Relaxed structures: KAg2AlF6

In KAg2AlF6, one K atom in 4 was replaced by Ca or Cs. All runs used one cell of 40 atoms, in which the atoms and the lattice relaxed.

KAg2AlF6 (R-3), relaxed in PBEsol (our DFT code):
{"group": "R-3", "cell": {"a": 5.952, "c": 14.056}, "sites": [["Ag", "6c", 0, 0, 0.2662], ["Al", "3b", 0, 0, 0.5], ["F", "18f", 0.0071, 0.2531, 0.5752], ["K", "3a", 0, 0, 0]]}

Ca substituting for K in KAg2AlF6 (R-3), 1 in 4, spin-polarized, relaxed in PBEsol (our DFT code):
{"group": "R-3", "cell": {"a": 11.641, "c": 14.25}, "sites": [["Ag", "6c", 0, 0, 0.2705], ["Ag", "18f", 0.0081, 0.5105, 0.7487], ["Al", "3b", 0, 0, 0.5], ["Al", "9d", 0, 0.5, 0.5], ["Ca", "3a", 0, 0, 0], ["F", "18f", 0.0009, 0.295, 0.1959], ["F", "18f", 0.0077, 0.1306, 0.4257], ["F", "18f", 0.0654, 0.2302, 0.7376], ["F", "18f", 0.0884, 0.1881, 0.9137], ["K", "9e", 0, 0.5, 0]]}

Ca substituting for K in KAg2AlF6 (R-3), 1 in 4, spin-polarized, relaxed in r2SCAN (VASP):
{"group": "R-3", "cell": {"a": 11.678, "c": 14.174}, "sites": [["Ag", "6c", 0, 0, 0.2674], ["Ag", "18f", 0.0073, 0.5069, 0.7499], ["Al", "3b", 0, 0, 0.5], ["Al", "9d", 0, 0.5, 0.5], ["Ca", "3a", 0, 0, 0], ["F", "18f", 0.0024, 0.7043, 0.801], ["F", "18f", 0.0108, 0.1312, 0.4259], ["F", "18f", 0.0653, 0.2314, 0.7377], ["F", "18f", 0.0936, 0.188, 0.9125], ["K", "9e", 0, 0.5, 0]]}

Cs substituting for K in KAg2AlF6 (R-3), 1 in 4, relaxed in PBEsol (our DFT code):
{"group": "R-3", "cell": {"a": 12.004, "c": 14.196}, "sites": [["Ag", "6c", 0, 0, 0.2664], ["Ag", "18f", 0.0061, 0.492, 0.2671], ["Al", "3b", 0, 0, 0.5], ["Al", "9d", 0, 0.5, 0.5], ["Cs", "3a", 0, 0, 0], ["F", "18f", 0.0016, 0.6133, 0.4123], ["F", "18f", 0.0033, 0.1256, 0.4253], ["F", "18f", 0.0314, 0.202, 0.7702], ["F", "18f", 0.0331, 0.8129, 0.9036], ["K", "9e", 0, 0.5, 0]]}
